Relaxed structures: La4PTe3

The crystal structure of La4PTe3 was changed from Cmmm to I4/mmm or R-3m. The composition was held, and the atoms and the lattice relaxed within each structure's symmetry.

La4PTe3 (I4/mmm), relaxed in PBEsol:
{"group": "I4/mmm", "cell": {"a": 6.297, "c": 12.596}, "sites": [["La", "4c", 0, 0.5, 0], ["La", "4e", 0, 0, 0.2308], ["P", "2a", 0, 0, 0], ["Te", "2b", 0, 0, 0.5], ["Te", "4d", 0, 0.5, 0.25]]}

La4PTe3 (R-3m), relaxed in PBEsol:
{"group": "R-3m", "cell": {"a": 4.385, "c": 44.71}, "sites": [["La", "6c", 0, 0, 0.1242], ["La", "6c", 0, 0, 0.368], ["P", "3a", 0, 0, 0], ["Te", "3b", 0, 0, 0.5], ["Te", "6c", 0, 0, 0.253]]}
